Relaxed structures: Mg3TiRh4

One point defect at a time was put into Mg3TiRh4: Mg vacancy (next to 6 Mg and 8 Rh); Rh-on-Ti antisite. The perfect cell has 32 atoms. Its lattice was held, and the atoms relaxed.

A neutral Mg vacancy (next to 6 Mg and 8 Rh) in Mg3TiRh4 (R-3m), 32-atom cell, relaxed in r2SCAN:
{"group": "R-3m", "cell": {"a": 8.73, "c": 21.252}, "sites": [["Mg", "6c", 0, 0, 0.2524], ["Mg", "9e", 0, 0.5, 0], ["Mg", "18h", 0.0021, 0.501, 0.7472], ["Rh", "6c", 0, 0, 0.1259], ["Rh", "6c", 0, 0, 0.3796], ["Rh", "18h", 0.0006, 0.5003, 0.1277], ["Rh", "18h", 0.0059, 0.503, 0.6215], ["Ti", "3b", 0, 0, 0.5], ["Ti", "9d", 0, 0.5, 0.5]]}

A neutral Mg vacancy (next to 6 Mg and 8 Rh) in Mg3TiRh4 (R-3m), 32-atom cell, relaxed in PBEsol:
{"group": "R-3m", "cell": {"a": 8.699, "c": 21.174}, "sites": [["Mg", "6c", 0, 0, 0.2523], ["Mg", "9e", 0, 0.5, 0], ["Mg", "18h", 0.002, 0.501, 0.7473], ["Rh", "6c", 0, 0, 0.1258], ["Rh", "6c", 0, 0, 0.3798], ["Rh", "18h", 0.0005, 0.5002, 0.1277], ["Rh", "18h", 0.0065, 0.5033, 0.6213], ["Ti", "3b", 0, 0, 0.5], ["Ti", "9d", 0, 0.5, 0.5]]}

A neutral Rh-on-Ti antisite in Mg3TiRh4 (R-3m), 32-atom cell, relaxed in r2SCAN:
{"group": "R-3m", "cell": {"a": 8.73, "c": 21.252}, "sites": [["Mg", "3a", 0, 0, 0], ["Mg", "6c", 0, 0, 0.2516], ["Mg", "9e", 0, 0.5, 0], ["Mg", "18h", 0.0042, 0.5021, 0.2515], ["Rh", "3b", 0, 0, 0.5], ["Rh", "6c", 0, 0, 0.1274], ["Rh", "6c", 0, 0, 0.3762], ["Rh", "18h", 0.0007, 0.5003, 0.3789], ["Rh", "18h", 0.0023, 0.5012, 0.8724], ["Ti", "9d", 0, 0.5, 0.5]]}

A neutral Rh-on-Ti antisite in Mg3TiRh4 (R-3m), 32-atom cell, relaxed in PBEsol:
{"group": "R-3m", "cell": {"a": 8.699, "c": 21.174}, "sites": [["Mg", "3a", 0, 0, 0], ["Mg", "6c", 0, 0, 0.2516], ["Mg", "9e", 0, 0.5, 0], ["Mg", "18h", 0.0039, 0.502, 0.2515], ["Rh", "3b", 0, 0, 0.5], ["Rh", "6c", 0, 0, 0.1275], ["Rh", "6c", 0, 0, 0.3765], ["Rh", "18h", 0.0007, 0.5004, 0.3791], ["Rh", "18h", 0.002, 0.501, 0.8723], ["Ti", "9d", 0, 0.5, 0.5]]}
